Crystal record: Nd2Os5Co12 (R-3m)

The starting structure is that of Y2Mn5Co12 (R-3m), with Y replaced by Nd, and Mn replaced by Os.

VASP relaxed the atoms and the lattice in PBE, with PBE PAW potentials (Co, Nd_3, Os), a 520 eV cutoff, Gaussian smearing of 0.1 eV and 4×4×4 k-points along the computed cell's own vectors. The spins are collinear and spin–orbit coupling is left out, so no moment has an orbital part. An atom's moment is the part within a sphere round it, so the atoms' moments needn't add up to the cell's. In a test, such moments on V to Ni lay typically 0.2 to 0.4 μB from measured ordered moments. In a test, a search of spin orders like the one below ended with antiparallel spins for three in four known antiferromagnets, and with parallel ones for seven in eight ferromagnets.

Computing times, on virtual CPUs of a shared Intel Xeon server
Method | k-points | Work | Runs | Total CPU time
PBE (VASP) | 4×4×4 | 1 cell of 19 atoms, relaxed | 5 | 5.1 h
A total includes any relaxation, mostly from another method's geometry, and further runs for band edges, spin states, other properties or references, whose cells and meshes can differ.

The 4f electrons of Nd are frozen in the core, as in Nd³⁺, so no computed moment includes theirs. By Hund's rules the free ion has 3.27 μB, from spin and orbit together, and a crystal's field can lower that. The PBE formation energy is against the pure elements, each relaxed by the same method, and has no fitted corrections. In a test on known compounds, such values lay typically 0.05 eV per atom from measured enthalpies, and over 0.18 in one case of ten.

The crystal is trigonal, R-3m (No. 166, hexagonal axes), with a = 8.564 Å, c = 12.661 Å. These and the sites are of the conventional cell, and the computed one has 19 atoms.

Element | Site | Position | Spin moment in PBE, without the 4f electrons of Nd (μB)
Co | 18f | 0, 0.2901, 0 | 1.34
Co | 18h | 0.5015, 0.0030, 0.1551 | 1.21
Nd | 6c | 0, 0, 0.3502 | −0.14
Os | 9d | 0, 1/2, 1/2 | 0.25
Os | 6c | 0, 0, 0.0972 | 0.11

Property | Method and value
Net spin moment of the 19-atom cell, without the 4f electrons of Nd | PBE gives 15.50 μB
Formation energy | PBE gives 0.043 eV/atom
Volume | PBE gives 14.11 Å³ per atom

In PBE the state given has parallel spins, and no gap or one of under 0.1 eV. Its spins started with sizes of 2.5 μB on Co. The crystal was first relaxed from a start with parallel spins, and two other patterns of signs were then tried at that geometry. The first state is the one given. The nearest other had antiparallel spins that cancel, and lay 75 meV per atom of Co above it. An order that wasn't tried may lie lower. The relaxation kept the symmetry of the atoms and their starting spins. Any distortions of under 0.02 Å were then averaged out.

As the formation energy is positive, the crystal is unstable against its elements in this method.